Relaxed structures: RbYIn2Cl6

In RbYIn2Cl6, every Cl atom was replaced by F, Br or I. Each began in the structure of RbYIn2Cl6, and the atoms and the lattice relaxed within its symmetry.

RbYIn2Br6 (R3), held on the lattice of RbYIn2Cl6, relaxed in PBEsol:
{"group": "R3", "cell": {"a": 7.725, "c": 19.426}, "sites": [["Br", "9b", 0.0244, 0.4082, 0.2342], ["Br", "9b", 0.0407, 0.6244, 0.0592], ["In", "3a", 0, 0, 0.273], ["In", "3a", 0, 0, 0.8053], ["Rb", "3a", 0, 0, 0.0143], ["Y", "3a", 0, 0, 0.4851]]}

RbYIn2Br6 (R3), held on the lattice of RbYIn2Cl6, relaxed in r2SCAN:
{"group": "R3", "cell": {"a": 7.926, "c": 18.806}, "sites": [["Br", "9b", 0.0788, 0.3528, 0.0965], ["Br", "9b", 0.0829, 0.6966, 0.2754], ["In", "3a", 0, 0, 0.202], ["In", "3a", 0, 0, 0.7347], ["Rb", "3a", 0, 0, 0.9786], ["Y", "3a", 0, 0, 0.5113]]}
